Relaxed structures: MgWO4

In MgWO4, one W atom in 8 was replaced by Ge, La or Lu. All runs used one cell of 48 atoms, in which the atoms and the lattice relaxed.

Ge substituting for W in MgWO4 (P2/c), 1 in 8, spin-polarized, relaxed in HSE06:
{"group": "C2", "cell": {"a": 13.535, "b": 11.355, "c": 9.353, "beta": 133.29}, "sites": [["Ge", "2a", 0, 0.6884, 0], ["Mg", "4c", 0.001, 0.4604, 0.2511], ["Mg", "4c", 0.0011, 0.9642, 0.7505], ["Mg", "4c", 0.2463, 0.7873, 0.4909], ["Mg", "4c", 0.2475, 0.2886, 0.9987], ["O", "4c", 0.0695, 0.8126, 0.4371], ["O", "4c", 0.0724, 0.8079, 0.9427], ["O", "4c", 0.0739, 0.3135, 0.9457], ["O", "4c", 0.076, 0.3152, 0.4488], ["O", "4c", 0.0915, 0.5703, 0.9822], ["O", "4c", 0.0931, 0.5722, 0.486], ["O", "4c", 0.0933, 0.0723, 0.9859], ["O", "4c", 0.0939, 0.0735, 0.485], ["O", "4c", 0.1532, 0.1792, 0.7627], ["O", "4c", 0.1567, 0.1795, 0.2645], ["O", "4c", 0.1573, 0.6799, 0.2588], ["O", "4c", 0.1577, 0.68, 0.7637], ["O", "4c", 0.1731, 0.9382, 0.2998], ["O", "4c", 0.1771, 0.94, 0.8054], ["O", "4c", 0.1774, 0.4371, 0.805], ["O", "4c", 0.1781, 0.4367, 0.3074], ["W", "2a", 0, 0.2166, 0], ["W", "2b", 0, 0.2184, 0.5], ["W", "2b", 0, 0.7158, 0.5], ["W", "4c", 0.2494, 0.0351, 0.2499], ["W", "4c", 0.2499, 0.5365, 0.253]]}

Ge substituting for W in MgWO4 (P2/c), 1 in 8, spin-polarized, relaxed in PBEsol:
{"group": "C2", "cell": {"a": 13.535, "b": 11.351, "c": 9.338, "beta": 133.22}, "sites": [["Ge", "2a", 0, 0.6989, 0], ["Mg", "4c", 0.0001, 0.4602, 0.7504], ["Mg", "4c", 0.0015, 0.9592, 0.7547], ["Mg", "4c", 0.2483, 0.7899, 0.495], ["Mg", "4c", 0.2489, 0.7886, 0.0018], ["O", "4c", 0.0712, 0.8135, 0.4388], ["O", "4c", 0.073, 0.8083, 0.944], ["O", "4c", 0.0751, 0.3147, 0.447], ["O", "4c", 0.0753, 0.3143, 0.9459], ["O", "4c", 0.0911, 0.5721, 0.9827], ["O", "4c", 0.0924, 0.5729, 0.4836], ["O", "4c", 0.0927, 0.0724, 0.9851], ["O", "4c", 0.0934, 0.0717, 0.4842], ["O", "4c", 0.1544, 0.1772, 0.7644], ["O", "4c", 0.1572, 0.1799, 0.2657], ["O", "4c", 0.1582, 0.6796, 0.7646], ["O", "4c", 0.1608, 0.682, 0.2628], ["O", "4c", 0.175, 0.9378, 0.3044], ["O", "4c", 0.1759, 0.4369, 0.8036], ["O", "4c", 0.176, 0.4369, 0.3058], ["O", "4c", 0.1769, 0.9374, 0.8073], ["W", "2a", 0, 0.2171, 0], ["W", "2b", 0, 0.2162, 0.5], ["W", "2b", 0, 0.7151, 0.5], ["W", "4c", 0.2492, 0.0354, 0.2499], ["W", "4c", 0.2499, 0.0357, 0.7492]]}

Ge substituting for W in MgWO4 (P2/c), 1 in 8, spin-polarized, relaxed in r2SCAN:
{"group": "C2", "cell": {"a": 13.546, "b": 11.356, "c": 9.332, "beta": 133.28}, "sites": [["Ge", "2a", 0, 0.6913, 0], ["Mg", "4c", 0.0008, 0.4598, 0.2508], ["Mg", "4c", 0.0013, 0.9624, 0.7516], ["Mg", "4c", 0.2468, 0.7886, 0.4919], ["Mg", "4c", 0.2485, 0.2892, 0.9987], ["O", "4c", 0.07, 0.8133, 0.4367], ["O", "4c", 0.0727, 0.808, 0.9435], ["O", "4c", 0.0748, 0.3145, 0.9461], ["O", "4c", 0.0765, 0.3158, 0.4489], ["O", "4c", 0.0909, 0.5708, 0.9813], ["O", "4c", 0.0928, 0.5722, 0.4846], ["O", "4c", 0.093, 0.0721, 0.9847], ["O", "4c", 0.0938, 0.0729, 0.4839], ["O", "4c", 0.1536, 0.1789, 0.7641], ["O", "4c", 0.157, 0.1798, 0.2657], ["O", "4c", 0.1581, 0.6809, 0.2601], ["O", "4c", 0.1581, 0.6801, 0.7648], ["O", "4c", 0.1727, 0.9373, 0.3], ["O", "4c", 0.1765, 0.4364, 0.8045], ["O", "4c", 0.1766, 0.9388, 0.8056], ["O", "4c", 0.1772, 0.4361, 0.307], ["W", "2a", 0, 0.2173, 0], ["W", "2b", 0, 0.2184, 0.5], ["W", "2b", 0, 0.7159, 0.5], ["W", "4c", 0.2493, 0.0346, 0.2497], ["W", "4c", 0.2498, 0.5361, 0.2524]]}

Ge substituting for W in MgWO4 (P2/c), 1 in 8, spin-polarized, relaxed in r2SCAN+rVV10:
{"group": "C2", "cell": {"a": 13.51, "b": 11.316, "c": 9.298, "beta": 133.28}, "sites": [["Ge", "2a", 0, 0.6918, 0], ["Mg", "4c", 0.0008, 0.4597, 0.2508], ["Mg", "4c", 0.0013, 0.9622, 0.7517], ["Mg", "4c", 0.2469, 0.7887, 0.4922], ["Mg", "4c", 0.2487, 0.2894, 0.9987], ["O", "4c", 0.0703, 0.8138, 0.4368], ["O", "4c", 0.0729, 0.8086, 0.9439], ["O", "4c", 0.0752, 0.315, 0.9463], ["O", "4c", 0.0769, 0.3163, 0.4491], ["O", "4c", 0.0908, 0.571, 0.9807], ["O", "4c", 0.0926, 0.5724, 0.4839], ["O", "4c", 0.0928, 0.0724, 0.9841], ["O", "4c", 0.0936, 0.073, 0.4832], ["O", "4c", 0.1537, 0.1786, 0.7648], ["O", "4c", 0.1572, 0.1796, 0.2664], ["O", "4c", 0.1583, 0.68, 0.7655], ["O", "4c", 0.1583, 0.6808, 0.2608], ["O", "4c", 0.1723, 0.9367, 0.2997], ["O", "4c", 0.1761, 0.4358, 0.8042], ["O", "4c", 0.1762, 0.9381, 0.8055], ["O", "4c", 0.1769, 0.4354, 0.3068], ["W", "2a", 0, 0.2176, 0], ["W", "2b", 0, 0.2184, 0.5], ["W", "2b", 0, 0.7161, 0.5], ["W", "4c", 0.2493, 0.0344, 0.2497], ["W", "4c", 0.2498, 0.5359, 0.2523]]}

Ge substituting for W in MgWO4 (P2/c), 1 in 8, spin-polarized, relaxed in HISS:
{"group": "C2", "cell": {"a": 13.483, "b": 11.289, "c": 9.319, "beta": 133.24}, "sites": [["Ge", "2a", 0, 0.6875, 0], ["Mg", "4c", 0.0008, 0.9643, 0.75], ["Mg", "4c", 0.0011, 0.4602, 0.2513], ["Mg", "4c", 0.2461, 0.7874, 0.4907], ["Mg", "4c", 0.2472, 0.289, 0.9987], ["O", "4c", 0.0697, 0.8129, 0.438], ["O", "4c", 0.0722, 0.8079, 0.9432], ["O", "4c", 0.0735, 0.3135, 0.9455], ["O", "4c", 0.0758, 0.3152, 0.4488], ["O", "4c", 0.0915, 0.5702, 0.9824], ["O", "4c", 0.0932, 0.5724, 0.4863], ["O", "4c", 0.0934, 0.0723, 0.9863], ["O", "4c", 0.094, 0.0737, 0.4856], ["O", "4c", 0.1533, 0.1793, 0.7625], ["O", "4c", 0.1566, 0.6794, 0.2578], ["O", "4c", 0.1567, 0.1794, 0.2642], ["O", "4c", 0.1575, 0.68, 0.7634], ["O", "4c", 0.1733, 0.9381, 0.2996], ["O", "4c", 0.1772, 0.94, 0.8055], ["O", "4c", 0.1776, 0.4371, 0.8048], ["O", "4c", 0.1784, 0.4367, 0.3073], ["W", "2a", 0, 0.2165, 0], ["W", "2b", 0, 0.2183, 0.5], ["W", "2b", 0, 0.7162, 0.5], ["W", "4c", 0.2497, 0.0352, 0.2502], ["W", "4c", 0.2498, 0.5365, 0.2528]]}

La substituting for W in MgWO4 (P2/c), 1 in 8, spin-polarized, relaxed in HSE06:
{"group": "C2", "cell": {"a": 13.781, "b": 11.539, "c": 9.574, "beta": 133.61}, "sites": [["La", "2b", 0, 0.0105, 0.5], ["Mg", "4c", 0, 0.2914, 0.2482], ["Mg", "4c", 0.0191, 0.7774, 0.7867], ["Mg", "4c", 0.2326, 0.4755, 0.9662], ["Mg", "4c", 0.2434, 0.461, 0.4986], ["O", "4c", 0.0694, 0.4395, 0.6932], ["O", "4c", 0.0698, 0.9465, 0.2006], ["O", "4c", 0.0718, 0.435, 0.2006], ["O", "4c", 0.0776, 0.677, 0.1761], ["O", "4c", 0.0954, 0.1845, 0.2004], ["O", "4c", 0.0959, 0.6756, 0.7046], ["O", "4c", 0.0964, 0.1865, 0.7053], ["O", "4c", 0.1072, 0.9127, 0.7845], ["O", "4c", 0.1546, 0.5767, 0.5484], ["O", "4c", 0.1547, 0.5673, 0.0494], ["O", "4c", 0.1577, 0.0755, 0.0561], ["O", "4c", 0.1657, 0.8194, 0.5494], ["O", "4c", 0.1711, 0.8055, 0.0697], ["O", "4c", 0.1754, 0.3142, 0.5395], ["O", "4c", 0.1789, 0.3104, 0.0504], ["O", "4c", 0.189, 0.079, 0.5702], ["W", "2a", 0, 0.038, 0], ["W", "2a", 0, 0.529, 0], ["W", "2b", 0, 0.5384, 0.5], ["W", "4c", 0.2364, 0.2115, 0.7269], ["W", "4c", 0.2489, 0.72, 0.7475]]}

La substituting for W in MgWO4 (P2/c), 1 in 8, spin-polarized, relaxed in PBEsol:
{"group": "C2", "cell": {"a": 13.748, "b": 11.459, "c": 9.553, "beta": 133.63}, "sites": [["La", "2b", 0, 0.0062, 0.5], ["Mg", "4c", 0.0002, 0.2911, 0.7504], ["Mg", "4c", 0.0138, 0.7832, 0.7792], ["Mg", "4c", 0.2362, 0.4734, 0.9714], ["Mg", "4c", 0.2435, 0.4594, 0.4984], ["O", "4c", 0.07, 0.4367, 0.6957], ["O", "4c", 0.071, 0.9452, 0.2029], ["O", "4c", 0.0722, 0.4355, 0.201], ["O", "4c", 0.083, 0.6779, 0.1852], ["O", "4c", 0.0943, 0.6741, 0.7033], ["O", "4c", 0.0958, 0.1851, 0.2008], ["O", "4c", 0.0971, 0.1832, 0.7083], ["O", "4c", 0.1145, 0.9071, 0.7767], ["O", "4c", 0.1549, 0.5711, 0.0478], ["O", "4c", 0.1562, 0.5758, 0.55], ["O", "4c", 0.1579, 0.077, 0.0554], ["O", "4c", 0.1636, 0.819, 0.5407], ["O", "4c", 0.1711, 0.8108, 0.0666], ["O", "4c", 0.1737, 0.3153, 0.539], ["O", "4c", 0.1785, 0.3124, 0.0499], ["O", "4c", 0.1869, 0.0779, 0.5675], ["W", "2a", 0, 0.0381, 0], ["W", "2a", 0, 0.5325, 0], ["W", "2b", 0, 0.5363, 0.5], ["W", "4c", 0.2385, 0.212, 0.7305], ["W", "4c", 0.2456, 0.7203, 0.743]]}

La substituting for W in MgWO4 (P2/c), 1 in 8, spin-polarized, relaxed in r2SCAN+rVV10:
{"group": "C2", "cell": {"a": 13.686, "b": 11.455, "c": 9.511, "beta": 133.38}, "sites": [["La", "2b", 0, 0.0085, 0.5], ["Mg", "4c", 0.0001, 0.2919, 0.2488], ["Mg", "4c", 0.0146, 0.7811, 0.7811], ["Mg", "4c", 0.2341, 0.472, 0.9676], ["Mg", "4c", 0.2438, 0.4597, 0.4985], ["O", "4c", 0.0699, 0.4367, 0.6948], ["O", "4c", 0.0702, 0.9446, 0.2034], ["O", "4c", 0.0733, 0.4341, 0.202], ["O", "4c", 0.0811, 0.6772, 0.1827], ["O", "4c", 0.0949, 0.6751, 0.7047], ["O", "4c", 0.0952, 0.1845, 0.2011], ["O", "4c", 0.0967, 0.1852, 0.7089], ["O", "4c", 0.1124, 0.9087, 0.7813], ["O", "4c", 0.1548, 0.5691, 0.047], ["O", "4c", 0.1557, 0.5762, 0.5483], ["O", "4c", 0.1582, 0.0756, 0.0556], ["O", "4c", 0.1632, 0.8202, 0.543], ["O", "4c", 0.1699, 0.8101, 0.0673], ["O", "4c", 0.1737, 0.3161, 0.5388], ["O", "4c", 0.1784, 0.3127, 0.0494], ["O", "4c", 0.1886, 0.0795, 0.5683], ["W", "2a", 0, 0.0366, 0], ["W", "2a", 0, 0.5301, 0], ["W", "2b", 0, 0.5367, 0.5], ["W", "4c", 0.2374, 0.2129, 0.7292], ["W", "4c", 0.2473, 0.7208, 0.7452]]}

Lu substituting for W in MgWO4 (P2/c), 1 in 8, spin-polarized, relaxed in HSE06:
{"group": "C2", "cell": {"a": 13.709, "b": 11.47, "c": 9.435, "beta": 133.33}, "sites": [["Lu", "2a", 0, 0.714, 0], ["Mg", "4c", 0.0031, 0.4576, 0.256], ["Mg", "4c", 0.0091, 0.9664, 0.7512], ["Mg", "4c", 0.2409, 0.2885, 0.002], ["Mg", "4c", 0.2482, 0.2895, 0.4962], ["O", "4c", 0.0694, 0.8067, 0.4371], ["O", "4c", 0.071, 0.3118, 0.945], ["O", "4c", 0.0744, 0.3145, 0.4452], ["O", "4c", 0.0773, 0.0691, 0.4806], ["O", "4c", 0.0881, 0.8261, 0.929], ["O", "4c", 0.0944, 0.5685, 0.4888], ["O", "4c", 0.0946, 0.5632, 0.9818], ["O", "4c", 0.0948, 0.0729, 0.9871], ["O", "4c", 0.154, 0.1827, 0.7614], ["O", "4c", 0.1546, 0.1763, 0.2623], ["O", "4c", 0.1582, 0.678, 0.7614], ["O", "4c", 0.17, 0.9358, 0.2931], ["O", "4c", 0.1737, 0.9427, 0.7908], ["O", "4c", 0.178, 0.4386, 0.8063], ["O", "4c", 0.1789, 0.4367, 0.3098], ["O", "4c", 0.1832, 0.6725, 0.2949], ["W", "2a", 0, 0.2133, 0], ["W", "2b", 0, 0.22, 0.5], ["W", "2b", 0, 0.7126, 0.5], ["W", "4c", 0.2393, 0.539, 0.241], ["W", "4c", 0.2489, 0.033, 0.2492]]}

Lu substituting for W in MgWO4 (P2/c), 1 in 8, spin-polarized, relaxed in PBEsol:
{"group": "C2", "cell": {"a": 13.692, "b": 11.45, "c": 9.432, "beta": 133.45}, "sites": [["Lu", "2b", 0, 0.0339, 0.5], ["Mg", "4c", 0.0013, 0.2923, 0.2495], ["Mg", "4c", 0.005, 0.7853, 0.7607], ["Mg", "4c", 0.2458, 0.4601, 0.9888], ["Mg", "4c", 0.2471, 0.4588, 0.4985], ["O", "4c", 0.0705, 0.9422, 0.2034], ["O", "4c", 0.0731, 0.4372, 0.7004], ["O", "4c", 0.0732, 0.4357, 0.2022], ["O", "4c", 0.0821, 0.9255, 0.74], ["O", "4c", 0.0856, 0.6777, 0.19], ["O", "4c", 0.093, 0.6769, 0.7008], ["O", "4c", 0.093, 0.1809, 0.1991], ["O", "4c", 0.0959, 0.1853, 0.7084], ["O", "4c", 0.1557, 0.5701, 0.0472], ["O", "4c", 0.1562, 0.5733, 0.5487], ["O", "4c", 0.1592, 0.0723, 0.0556], ["O", "4c", 0.171, 0.8102, 0.0544], ["O", "4c", 0.1723, 0.815, 0.5467], ["O", "4c", 0.1765, 0.314, 0.5446], ["O", "4c", 0.1778, 0.3121, 0.0479], ["O", "4c", 0.1803, 0.0748, 0.5677], ["W", "2a", 0, 0.0384, 0], ["W", "2a", 0, 0.5331, 0], ["W", "2b", 0, 0.5351, 0.5], ["W", "4c", 0.2427, 0.2126, 0.7403], ["W", "4c", 0.2479, 0.7172, 0.7481]]}

Lu substituting for W in MgWO4 (P2/c), 1 in 8, spin-polarized, relaxed in r2SCAN:
{"group": "C2", "cell": {"a": 13.701, "b": 11.457, "c": 9.415, "beta": 133.32}, "sites": [["Lu", "2b", 0, 0.035, 0.5], ["Mg", "4c", 0.0024, 0.2929, 0.2499], ["Mg", "4c", 0.0072, 0.7848, 0.7645], ["Mg", "4c", 0.2425, 0.4602, 0.9827], ["Mg", "4c", 0.248, 0.4595, 0.4995], ["O", "4c", 0.07, 0.9421, 0.2032], ["O", "4c", 0.0722, 0.4371, 0.6987], ["O", "4c", 0.0749, 0.435, 0.204], ["O", "4c", 0.0814, 0.6796, 0.1822], ["O", "4c", 0.0867, 0.9243, 0.7445], ["O", "4c", 0.0939, 0.1814, 0.2001], ["O", "4c", 0.0941, 0.6774, 0.7026], ["O", "4c", 0.0944, 0.186, 0.7081], ["O", "4c", 0.1544, 0.568, 0.0456], ["O", "4c", 0.1552, 0.5736, 0.5467], ["O", "4c", 0.1587, 0.0718, 0.0548], ["O", "4c", 0.1699, 0.8156, 0.546], ["O", "4c", 0.1724, 0.8086, 0.0556], ["O", "4c", 0.1771, 0.3144, 0.5459], ["O", "4c", 0.1774, 0.3124, 0.048], ["O", "4c", 0.1819, 0.0766, 0.5691], ["W", "2a", 0, 0.037, 0], ["W", "2a", 0, 0.5306, 0], ["W", "2b", 0, 0.5356, 0.5], ["W", "4c", 0.2398, 0.2117, 0.7377], ["W", "4c", 0.2485, 0.7178, 0.7485]]}

Lu substituting for W in MgWO4 (P2/c), 1 in 8, spin-polarized, relaxed in r2SCAN+rVV10:
{"group": "C2", "cell": {"a": 13.647, "b": 11.413, "c": 9.382, "beta": 133.27}, "sites": [["Lu", "2b", 0, 0.0344, 0.5], ["Mg", "4c", 0.0026, 0.2929, 0.2502], ["Mg", "4c", 0.0068, 0.785, 0.764], ["Mg", "4c", 0.2425, 0.46, 0.9825], ["Mg", "4c", 0.2482, 0.4593, 0.4998], ["O", "4c", 0.0701, 0.9415, 0.2038], ["O", "4c", 0.0724, 0.4364, 0.6989], ["O", "4c", 0.0754, 0.4345, 0.2046], ["O", "4c", 0.0815, 0.6795, 0.1826], ["O", "4c", 0.0874, 0.9239, 0.7446], ["O", "4c", 0.0937, 0.1812, 0.2004], ["O", "4c", 0.094, 0.6772, 0.703], ["O", "4c", 0.0941, 0.1855, 0.7088], ["O", "4c", 0.1547, 0.5683, 0.0451], ["O", "4c", 0.1554, 0.5739, 0.5463], ["O", "4c", 0.159, 0.072, 0.0546], ["O", "4c", 0.1692, 0.8163, 0.5453], ["O", "4c", 0.1722, 0.8096, 0.0552], ["O", "4c", 0.1768, 0.3149, 0.5457], ["O", "4c", 0.1769, 0.313, 0.0473], ["O", "4c", 0.1818, 0.0767, 0.5686], ["W", "2a", 0, 0.0366, 0], ["W", "2a", 0, 0.5305, 0], ["W", "2b", 0, 0.5354, 0.5], ["W", "4c", 0.2398, 0.2119, 0.738], ["W", "4c", 0.2485, 0.7181, 0.7485]]}
